Relaxed structures: Ga3AlN3As

One point defect at a time was put into Ga3AlN3As: N vacancy (site 3 of 6); Al-on-Ga antisite (site 1 of 6); N interstitial. The perfect cell has 48 atoms. Its lattice was held, and the atoms relaxed.

Ga3AlN3As (P3m1), relaxed in PBEsol:
{"group": "P3m1", "cell": {"a": 3.329, "c": 22.666}, "sites": [["Al", "1b", "1/3", "2/3", 0.0358], ["Al", "1b", "1/3", "2/3", 0.76], ["As", "1a", 0, 0, 0.7017], ["As", "1a", 0, 0, 0.9776], ["Ga", "1a", 0, 0, 0.1451], ["Ga", "1a", 0, 0, 0.3692], ["Ga", "1a", 0, 0, 0.5929], ["Ga", "1a", 0, 0, 0.8692], ["Ga", "1b", "1/3", "2/3", 0.2572], ["Ga", "1b", "1/3", "2/3", 0.481], ["N", "1a", 0, 0, 0.2312], ["N", "1a", 0, 0, 0.4558], ["N", "1b", "1/3", "2/3", 0.1186], ["N", "1b", "1/3", "2/3", 0.3435], ["N", "1b", "1/3", "2/3", 0.5681], ["N", "1b", "1/3", "2/3", 0.8431]]}

A neutral N vacancy (site 3 of 6) in Ga3AlN3As (P3m1), 48-atom cell, relaxed in PBEsol:
{"group": "P31m", "cell": {"a": 5.767, "c": 22.666}, "sites": [["Al", "3c", 0, 0.6639, 0.7598], ["Al", "3c", 0, 0.6666, 0.0362], ["As", "1a", 0, 0, 0.7019], ["As", "1a", 0, 0, 0.9778], ["As", "2b", "1/3", "2/3", 0.7002], ["As", "2b", "1/3", "2/3", 0.9777], ["Ga", "1a", 0, 0, 0.1457], ["Ga", "1a", 0, 0, 0.378], ["Ga", "1a", 0, 0, 0.5915], ["Ga", "1a", 0, 0, 0.8691], ["Ga", "2b", "1/3", "2/3", 0.1464], ["Ga", "2b", "1/3", "2/3", 0.3698], ["Ga", "2b", "1/3", "2/3", 0.5893], ["Ga", "2b", "1/3", "2/3", 0.8692], ["Ga", "3c", 0, 0.6695, 0.2587], ["Ga", "3c", 0, 0.6701, 0.4779], ["N", "1a", 0, 0, 0.2311], ["N", "2b", "1/3", "2/3", 0.2322], ["N", "2b", "1/3", "2/3", 0.4559], ["N", "3c", 0, 0.6662, 0.1188], ["N", "3c", 0, 0.6663, 0.8432], ["N", "3c", 0, 0.6687, 0.3447], ["N", "3c", 0, 0.6692, 0.5665]]}

A neutral Al-on-Ga antisite (site 1 of 6) in Ga3AlN3As (P3m1), 48-atom cell, relaxed in PBEsol:
{"group": "P31m", "cell": {"a": 5.767, "c": 22.666}, "sites": [["Al", "1a", 0, 0, 0.1456], ["Al", "3c", 0, 0.6661, 0.7602], ["Al", "3c", 0, 0.6698, 0.0366], ["As", "1a", 0, 0, 0.702], ["As", "1a", 0, 0, 0.977], ["As", "2b", "1/3", "2/3", 0.7017], ["As", "2b", "1/3", "2/3", 0.9789], ["Ga", "1a", 0, 0, 0.3688], ["Ga", "1a", 0, 0, 0.5929], ["Ga", "1a", 0, 0, 0.8689], ["Ga", "2b", "1/3", "2/3", 0.1449], ["Ga", "2b", "1/3", "2/3", 0.3686], ["Ga", "2b", "1/3", "2/3", 0.5927], ["Ga", "2b", "1/3", "2/3", 0.8699], ["Ga", "3c", 0, 0.6666, 0.4808], ["Ga", "3c", 0, 0.6678, 0.2566], ["N", "1a", 0, 0, 0.2293], ["N", "1a", 0, 0, 0.4555], ["N", "2b", "1/3", "2/3", 0.2309], ["N", "2b", "1/3", "2/3", 0.4553], ["N", "3c", 0, 0.6659, 0.8435], ["N", "3c", 0, 0.6666, 0.5679], ["N", "3c", 0, 0.6671, 0.343], ["N", "3c", 0, 0.6766, 0.1195]]}

A neutral N interstitial in Ga3AlN3As (P3m1), 48-atom cell, relaxed in PBEsol:
49
Lattice="0 5.7665 0 -4.994 -2.8833 0 0 0 22.6656" pbc="T T T"
Al -1.686 0.984 0.848
Al -0.03 3.851 0.848
Al -3.342 -1.915 0.865
N -3.394 -1.885 2.728
N -1.729 0.999 2.715
N -0.065 3.881 2.715
Ga -3.398 0.041 3.31
Ga -0.07 0.039 3.31
Ga -1.732 2.922 3.31
N -3.442 0.066 5.246
N -0.114 0.065 5.246
N -1.776 2.948 5.243
Ga -3.446 -1.855 5.827
Ga -1.783 1.032 5.828
Ga -0.121 3.912 5.828
N -3.489 -1.83 7.767
N -1.827 1.058 7.768
N -0.165 3.937 7.768
Ga -3.496 0.097 8.336
Ga -0.168 0.096 8.336
Ga -1.832 2.98 8.357
N -3.537 0.119 10.276
N -0.207 0.12 10.276
N -1.876 3.005 10.311
Ga -3.563 -1.787 10.846
Ga -1.875 1.066 10.862
Ga -0.197 3.974 10.862
N -3.646 -1.74 12.807
N -1.922 1.076 12.806
N -0.228 4.01 12.806
Ga -2.025 3.091 13.321
Ga -0.259 0.139 13.433
Ga -3.58 0.155 13.433
As -0.92 2.453 15.252
As -3.019 -0.082 15.967
As -4.768 2.656 15.967
N -1.42 2.742 17.077
Al -3.018 3.665 17.235
Al -4.815 0.759 17.387
Al -1.4 0.908 17.387
N -3.157 3.745 19.165
N -1.468 0.818 19.271
N -4.772 0.863 19.271
Ga -3.131 -0.131 19.793
Ga -4.781 2.777 19.793
Ga -1.483 2.778 19.755
As -3.343 0 22.226
As -0.007 0.012 22.226
As -1.686 2.896 22.197
